Relaxed structures: Ni2CuIn

In Ni2CuIn, every Ni atom was replaced by Co, Pd, Ag or Au. Each began in the structure of Ni2CuIn, and the atoms and the lattice relaxed within its symmetry.

Co2CuIn (P4/mmm), spin-polarized, relaxed in PBEsol (VASP) (doubtful: it relaxed to a cell whose proportions differ from the given one's by over 8%):
{"group": "P4/mmm", "cell": {"a": 3.706, "c": 3.74}, "sites": [["Co", "2e", 0, 0.5, 0.5], ["Cu", "1a", 0, 0, 0], ["In", "1c", 0.5, 0.5, 0]]}

Ag2CuIn (P4/mmm), relaxed in r2SCAN (VASP):
{"group": "P4/mmm", "cell": {"a": 4.004, "c": 4.224}, "sites": [["Ag", "2e", 0, 0.5, 0.5], ["Cu", "1a", 0, 0, 0], ["In", "1c", 0.5, 0.5, 0]]}

Au2CuIn (P4/mmm), relaxed in r2SCAN (VASP):
{"group": "P4/mmm", "cell": {"a": 4.205, "c": 3.852}, "sites": [["Au", "2e", 0, 0.5, 0.5], ["Cu", "1a", 0, 0, 0], ["In", "1c", 0.5, 0.5, 0]]}

Au2CuIn (P4/mmm), relaxed in PBEsol (VASP):
{"group": "P4/mmm", "cell": {"a": 4.135, "c": 3.881}, "sites": [["Au", "2e", 0, 0.5, 0.5], ["Cu", "1a", 0, 0, 0], ["In", "1c", 0.5, 0.5, 0]]}

Au2CuIn (P4/mmm), held on the lattice of Ni2CuIn, relaxed in r2SCAN (VASP):
{"group": "P4/mmm", "cell": {"a": 3.829, "c": 3.534}, "sites": [["Au", "2e", 0, 0.5, 0.5], ["Cu", "1a", 0, 0, 0], ["In", "1c", 0.5, 0.5, 0]]}

Au2CuIn (P4/mmm), held on the lattice of Ni2CuIn, relaxed in PBEsol (VASP):
{"group": "P4/mmm", "cell": {"a": 3.802, "c": 3.536}, "sites": [["Au", "2e", 0, 0.5, 0.5], ["Cu", "1a", 0, 0, 0], ["In", "1c", 0.5, 0.5, 0]]}
